Pt4In (I4/m)

The starting structure is a calculated one from the Alexandria database (agm003193604).

The geometry is from r2SCAN (our DFT code, 500 eV cutoff) under symmetry constraints. Single-point runs followed with the hybrid HSE06 (our DFT code) and r2SCAN+SOC (our DFT code). Values from PBEsol (our DFT code) follow a separate relaxation.

Computing times, on virtual CPUs of a shared AMD EPYC server
Method | k-points | One run
r2SCAN (our DFT code) | 11×11×11 | 73 s on 1 CPU
r2SCAN (VASP) | 11×11×11 | not given
PBEsol (our DFT code) | 11×11×11 | 38 s on 1 CPU
r2SCAN+SOC (our DFT code) | 11×11×11 | 94 s on 2 CPUs
mBEEF (VASP) | 11×11×11 | not given
HSE06 (our DFT code) | 10×10×10 | 33 s on 12 CPUs
HISS (our DFT code) | 10×10×10 | 32 s on 12 CPUs
One run is the wall time to compute the 5-atom cell from scratch, at fixed geometry with those k-points, plus any analysis of its bands, orbitals and charges, which differs between methods.

HSE06 tends to make a metal's bands too wide and its moments too large, so a GGA is often nearer to measurement. The density of states is a broadened average over interpolated bands, and can be 20% or more from the value at the Fermi level itself.

Tetragonal, I4/m (No. 87), with a = 6.302 Å, c = 4.055 Å
In 2a (0, 0, 0)
Pt 8h (0.197, 0.402, 0)

Formation energy (eV/atom): r2SCAN gives −0.284, PBEsol gives −0.233
Volume per atom (Å³): r2SCAN gives 16.10, PBEsol gives 15.84
Bulk modulus (GPa): PBEsol gives 233
Density of states at E_F (states/eV per atom): r2SCAN gives 0.97, HSE06 gives 0.60, PBEsol gives 1.03, r2SCAN+SOC gives 0.78
Shear modulus (GPa): PBEsol gives 53
Debye temperature from elasticity (K): PBEsol gives 226
Highest phonon at Γ (cm⁻¹): PBEsol gives 170

It has no band gap in r2SCAN, and the states at the Fermi level are mainly Pt d. It has none in HSE06 or HISS either.

At 0 K, PBEsol finds no imaginary vibration at the zone centre.